Crystal record: CuZn2Al (Pmmn)

The starting structure is a calculated one from the Alexandria database (agm002196949).

How was it computed?
The geometry is from r2SCAN (500 eV cutoff) under symmetry constraints. Values from PBEsol, the machine-learned potential PET-OMAD-S and r2SCAN+rVV10 follow a separate relaxation.

Computing times, on virtual CPUs of a shared AMD EPYC server
Method | k-points | One run
r2SCAN | 10×8×8 | 76 s on 1 CPU
PBEsol | 10×8×8 | 71 s on 1 CPU
r2SCAN+rVV10 | 10×8×8 | 57 s on 1 CPU
PET-OMAD-S | n/a | under 1 s on 1 CPU
One run is the wall time to compute the 8-atom cell from scratch, at fixed geometry with those k-points, plus any analysis of its bands, orbitals and charges, which differs between methods.

The density of states is a broadened average over interpolated bands, and can be 20% or more from the value at the Fermi level itself.

What does the calculation predict?
Property | r2SCAN | PBEsol | PET-OMAD-S | r2SCAN+rVV10
Formation energy (eV/atom) | −0.059 | −0.066 | −0.072 | −0.059
Volume per atom (Å³) | 13.72 | 13.68 | 13.46 | 13.43
Bulk modulus (GPa) | n/a | 100 | 95 | n/a
Density of states at E_F (states/eV per atom) | 0.19 | 0.20 | n/a | 0.20
Highest phonon at Γ (cm⁻¹) | n/a | 275 | 275 | n/a

It has no band gap in r2SCAN. The hybrid HSE06 in a DFT program has no result, as its relaxation didn't settle in 14 steps.

What is known of its stability?
At 0 K, PBEsol finds an imaginary vibration in a supercell of 96 atoms, which may only come from too few k-points.

Where are the atoms?
The crystal is orthorhombic (Pmmn). Its primitive cell in extended XYZ format, in Å:
8
Lattice="4.1502 0 0 0 5.2108 0 0 0 5.0752" pbc="T T T"
Al 2.075 0 0.613
Al 0 2.605 4.462
Cu 2.075 2.605 1.023
Cu 0 0 4.052
Zn 2.075 1.323 3.352
Zn 0 1.283 1.723
Zn 2.075 3.888 3.352
Zn 0 3.928 1.723